BaAg2VSe2S2 (C2)

This crystal was built from BaAg2VS4 (I222) by replacing 50% of the S by Se in an ordered pattern.

Method
GPAW relaxed the cell in PBEsol, with GPAW's PBE PAW data sets, plane waves to 500 eV, Gaussian smearing of 0.1 eV. That geometry also served for r2SCAN (VASP). A copy was also relaxed with the machine-learned potential SevenNet-l3i5.

Computing times, on virtual CPUs of a shared Intel Xeon server
Method | k-points | One run
PBEsol (GPAW) | 7×7×7 | 5.3 min on 8 CPUs
r2SCAN (VASP) | 7×7×7 | not given
mBEEF (VASP) | 7×7×7 | not given
HSE06 (VASP) | 4×4×4 | not given
SevenNet-l3i5 | n/a | under 1 s on 1 CPU
One run is the wall time to compute the 8-atom cell from scratch, at fixed geometry with those k-points, plus any analysis of its bands, orbitals and charges, which differs between methods.

The formation energy's elemental references include the S8 molecule. The density of states is a broadened average over interpolated bands, and can be 20% or more from the value at the Fermi level itself. The spins were started parallel, and another order may lie lower.

Structure
{"space_group": "C2 (No. 5)", "abc_angstrom": [9.6, 8.085, 6.589], "angles": [90, 131.66, 90], "sites": [["S", "4c", 0.1867, 0.3325, 0.4967], ["Se", "4c", 0.2992, 0.1599, 0.1162], ["V", "2b", 0, 0.4886, 0.5], ["Ag", "2a", 0, 0.3352, 0], ["Ag", "2a", 0, 0.693, 0], ["Ba", "2b", 0, 0.9985, 0.5]]}

Properties
Property | PBEsol | SevenNet-l3i5 | r2SCAN
Formation energy (eV/atom) | −0.792 | −0.842 | n/a
Spin moment per atom (μB) | 0.13 | n/a | 0.13
Volume per atom (Å³) | 23.88 | 25.98 | n/a
Density of states within 0.4 eV of E_F (states/eV per atom) | 0.34 | n/a | 0.27

It has no band gap in PBEsol, and the states at the Fermi level are mainly V d. PBEsol+DMFT in the program w2dynamics has no result, as its self-consistent loop didn't settle.

Stability
At 0 K, SevenNet-l3i5 finds it unstable, with imaginary vibration at the zone centre (down to 30i cm⁻¹). Its PBEsol energy of mixing from BaAg2VS4 and BaAg2VSe4 in the I222 structure is +4 meV/atom.